Relaxed structures: Zn3SSeTe

In Zn3SSeTe, one Se atom in 4 was replaced by P, Sb or I. All runs used one cell of 24 atoms, in which the atoms and the lattice relaxed.

P substituting for Se in Zn3SSeTe (P3m1), 1 in 4, relaxed in PBE (VASP):
{"group": "P3m1", "cell": {"a": 8.105, "c": 10.126}, "sites": [["P", "1a", 0, 0, 0.0716], ["S", "1b", "1/3", "2/3", 0.761], ["S", "3d", 0.3339, 0.167, 0.7582], ["Se", "3d", 0.003, 0.5015, 0.0731], ["Te", "1c", "2/3", "1/3", 0.4137], ["Te", "3d", 0.1675, 0.335, 0.4134], ["Zn", "1a", 0, 0, 0.8426], ["Zn", "1b", "1/3", "2/3", 0.5328], ["Zn", "1c", "2/3", "1/3", 0.1448], ["Zn", "3d", 0.1566, 0.3131, 0.1418], ["Zn", "3d", 0.3321, 0.1661, 0.53], ["Zn", "3d", 0.5017, 0.0033, 0.8281]]}

Sb substituting for Se in Zn3SSeTe (P3m1), 1 in 4, spin-polarized, relaxed in PBE (VASP):
{"group": "P3m1", "cell": {"a": 8.211, "c": 10.183}, "sites": [["S", "1b", "1/3", "2/3", 0.7646], ["S", "3d", 0.3384, 0.1692, 0.7522], ["Sb", "1a", 0, 0, 0.0728], ["Se", "3d", 0.0003, 0.5001, 0.0711], ["Te", "1c", "2/3", "1/3", 0.4109], ["Te", "3d", 0.1694, 0.3387, 0.4203], ["Zn", "1a", 0, 0, 0.8208], ["Zn", "1b", "1/3", "2/3", 0.5372], ["Zn", "1c", "2/3", "1/3", 0.1487], ["Zn", "3d", 0.1713, 0.3426, 0.1573], ["Zn", "3d", 0.3368, 0.1684, 0.5231], ["Zn", "3d", 0.5018, 0.0037, 0.8243]]}

I substituting for Se in Zn3SSeTe (P3m1), 1 in 4, relaxed in PBE (VASP):
{"group": "P3m1", "cell": {"a": 8.324, "c": 10.162}, "sites": [["I", "1a", 0, 0, 0.0748], ["S", "1b", "1/3", "2/3", 0.7597], ["S", "3d", 0.3349, 0.1675, 0.7556], ["Se", "3d", 0.5013, 0.0026, 0.0704], ["Te", "1c", "2/3", "1/3", 0.418], ["Te", "3d", 0.1672, 0.3344, 0.4244], ["Zn", "1a", 0, 0, 0.7869], ["Zn", "1b", "1/3", "2/3", 0.5295], ["Zn", "1c", "2/3", "1/3", 0.1553], ["Zn", "3d", 0.0022, 0.5011, 0.8192], ["Zn", "3d", 0.1868, 0.3737, 0.1652], ["Zn", "3d", 0.3373, 0.1686, 0.5239]]}
